Relaxed structures: MnAs

The crystal structure of MnAs was changed from Pnma to P63/mmc, zinc blende, rocksalt or wurtzite. The composition was held, and the atoms and the lattice relaxed within each structure's symmetry.

MnAs (Pnma), spin-polarized, relaxed in LDA (Quantum ESPRESSO):
{"group": "Pnma", "cell": {"a": 5.363, "b": 3.324, "c": 5.931}, "sites": [["As", "4c", 0.1962, 0.25, 0.5789], ["Mn", "4c", 0.0046, 0.25, 0.1938]]}

MnAs (P63/mmc), started as P63/mmc, spin-polarized, unstable to distortion according to a learned potential, relaxed in PBEsol (GPAW):
{"group": "P6_3/mmc", "cell": {"a": 3.578, "c": 5.346}, "sites": [["As", "2c", "1/3", "2/3", 0.25], ["Mn", "2a", 0, 0, 0]]}

MnAs (P63/mmc), started as P63/mmc, spin-polarized, unstable to distortion according to a learned potential, relaxed in LDA (Quantum ESPRESSO):
{"group": "P6_3/mmc", "cell": {"a": 3.513, "c": 5.25}, "sites": [["As", "2c", "1/3", "2/3", 0.25], ["Mn", "2a", 0, 0, 0]]}

MnAs (F-43m), spin-polarized, unstable to distortion according to a learned potential, relaxed in PBEsol (GPAW):
{"group": "F-43m", "cell": {"a": 5.507}, "sites": [["As", "4d", 0.25, 0.25, 0.75], ["Mn", "4a", 0, 0, 0]]}

MnAs (F-43m), spin-polarized, unstable to distortion according to a learned potential, relaxed in LDA (Quantum ESPRESSO):
{"group": "F-43m", "cell": {"a": 5.354}, "sites": [["As", "4d", 0.25, 0.25, 0.75], ["Mn", "4a", 0, 0, 0]]}

MnAs (F-43m), spin-polarized, unstable to distortion according to a learned potential, relaxed in r2SCAN (VASP):
{"group": "F-43m", "cell": {"a": 5.72}, "sites": [["As", "4d", 0.25, 0.25, 0.75], ["Mn", "4a", 0, 0, 0]]}

MnAs (Fm-3m), spin-polarized, relaxed in PBEsol (GPAW):
{"group": "Fm-3m", "cell": {"a": 5.063}, "sites": [["As", "4b", 0, 0, 0.5], ["Mn", "4a", 0, 0, 0]]}

MnAs (Fm-3m), spin-polarized, relaxed in LDA (Quantum ESPRESSO):
{"group": "Fm-3m", "cell": {"a": 4.962}, "sites": [["As", "4b", 0, 0, 0.5], ["Mn", "4a", 0, 0, 0]]}

MnAs (Fm-3m), spin-polarized, relaxed in r2SCAN (VASP):
{"group": "Fm-3m", "cell": {"a": 5.226}, "sites": [["As", "4b", 0, 0, 0.5], ["Mn", "4a", 0, 0, 0]]}

MnAs (P63/mmc), started as wurtzite, spin-polarized, not the ground state, unstable to distortion according to a learned potential, relaxed in PBEsol (GPAW):
{"group": "P6_3/mmc", "cell": {"a": 4.225, "c": 4.895}, "sites": [["As", "2c", "1/3", "2/3", 0.25], ["Mn", "2d", "1/3", "2/3", 0.75]]}

MnAs (P63/mmc), started as wurtzite, spin-polarized, not the ground state, unstable to distortion according to a learned potential, relaxed in LDA (Quantum ESPRESSO):
{"group": "P6_3/mmc", "cell": {"a": 4.095, "c": 4.756}, "sites": [["As", "2c", "1/3", "2/3", 0.25], ["Mn", "2d", "1/3", "2/3", 0.75]]}

MnAs (P63/mmc), started as wurtzite, spin-polarized, not the ground state, unstable to distortion according to a learned potential, relaxed in r2SCAN (VASP):
{"group": "P6_3/mmc", "cell": {"a": 4.386, "c": 5.135}, "sites": [["As", "2c", "1/3", "2/3", 0.25], ["Mn", "2d", "1/3", "2/3", 0.75]]}
